Relaxed structures: CuBiSCl2

One point defect at a time was put into CuBiSCl2: S vacancy; Bi interstitial. The perfect cell has 30 atoms. Its lattice was held, and the atoms relaxed.

CuBiSCl2 (Cmcm), relaxed in LDA (SIESTA):
{"group": "Cmcm", "cell": {"a": 3.979, "b": 11.808, "c": 8.45}, "sites": [["Bi", "4c", 0, 0.2801, 0.75], ["Cl", "8f", 0, 0.3592, 0.0628], ["Cu", "4a", 0, 0, 0], ["S", "4c", 0, 0.0656, 0.25]]}

A neutral S vacancy in CuBiSCl2 (Cmcm), 30-atom cell, relaxed in PBE+D3(BJ) (VASP):
{"group": "Amm2", "cell": {"a": 8.451, "b": 12.045, "c": 12.529}, "sites": [["Bi", "2a", 0, 0, 0.0364], ["Bi", "2b", 0.5, 0, 0.6443], ["Bi", "4d", 0, 0.1414, 0.5409], ["Bi", "4e", 0.5, 0.1685, 0.1128], ["Cl", "4c", 0.1845, 0, 0.6965], ["Cl", "4c", 0.3143, 0, 0.9784], ["Cl", "8f", 0.19, 0.1701, 0.182], ["Cl", "8f", 0.3104, 0.1532, 0.4767], ["Cu", "4c", 0.3345, 0, 0.3744], ["Cu", "8f", 0.2384, 0.1865, 0.8219], ["S", "2b", 0.5, 0, 0.2442], ["S", "4d", 0, 0.1774, 0.9007], ["S", "4e", 0.5, 0.1747, 0.7735]]}

A neutral Bi interstitial in CuBiSCl2 (Cmcm), 30-atom cell, spin-polarized, relaxed in PBE+D3(BJ) (VASP):
31
Lattice="0 0 -8.4507 6.0224 -6.2645 0 -6.0224 -6.2645 0" pbc="T T T"
Cl 0.219 -8.413 -7.986
Cl 4.015 -7.987 -7.984
Cl 1.788 -2.148 -7.986
Bi 2.18 -9.843 -6.401
S -5.4 -5.653 -6.368
S 1.385 -5.653 -6.368
S -2.007 -5.448 -6.399
Bi 4.015 -5.137 -6.369
Bi -0.173 -3.579 -6.401
Bi -2.007 -8.366 -6.257
Cl 4.015 -7.985 -4.776
Cl 0.306 -8.428 -4.75
Cl 1.702 -2.163 -4.75
Cu -2.007 -6.259 -4.161
Cu -5.473 -6.179 -4.154
Cu 1.458 -6.179 -4.154
Cl -3.753 -4.517 -3.689
Cl -0.262 -4.517 -3.689
Cl 4.015 -4.603 -3.65
Bi -2.007 -2.409 -2.159
Bi 0.016 -9.152 -2.132
S -2.007 -7.346 -2.144
S 1.831 -7.09 -2.14
Bi 1.992 -2.888 -2.132
S 0.177 -0.826 -2.14
Cl 4.015 -4.61 -0.618
Cl -3.779 -4.504 -0.629
Cl -0.236 -4.504 -0.629
Cu -2.007 -6.275 -0.125
Cu -5.489 -6.202 -0.116
Cu 1.474 -6.202 -0.116

A neutral Bi interstitial in CuBiSCl2 (Cmcm), 30-atom cell, spin-polarized, relaxed in LDA (SIESTA):
31
Lattice="0 0 -8.4502 5.9678 -5.9039 0 -5.9678 -5.9039 0" pbc="T T T"
Cl 3.979 -7.567 -8.057
Cl -3.855 -7.838 -8.006
Cl -0.123 -7.838 -8.006
Bi 3.979 -4.896 -6.573
Bi 2.077 -9.135 -6.503
Bi -0.088 -3.231 -6.503
S -1.989 -5.058 -6.449
S -5.351 -5.382 -6.321
S 1.372 -5.382 -6.321
Bi -1.989 -7.894 -5.84
Cl 3.979 -7.522 -4.84
Cl 0.42 -7.798 -4.68
Cl 1.569 -1.894 -4.68
Cu 0.212 -11.569 -4.067
Cu -1.989 -5.725 -4.129
Cu 1.777 -5.665 -4.067
Cl 3.979 -4.461 -3.759
Cl -3.788 -4.284 -3.741
Cl -0.191 -4.284 -3.741
S -1.989 -6.904 -2.215
Bi -1.989 -2.453 -2.209
Bi 0.018 -8.713 -2.139
S 1.87 -6.701 -2.077
Bi 1.972 -2.809 -2.139
S 0.12 -0.797 -2.077
Cl 3.979 -4.475 -0.777
Cl -3.812 -4.298 -0.647
Cl -0.166 -4.298 -0.647
Cu -1.989 -5.937 -0.138
Cu -5.498 -5.994 -0.008
Cu 1.52 -5.994 -0.008
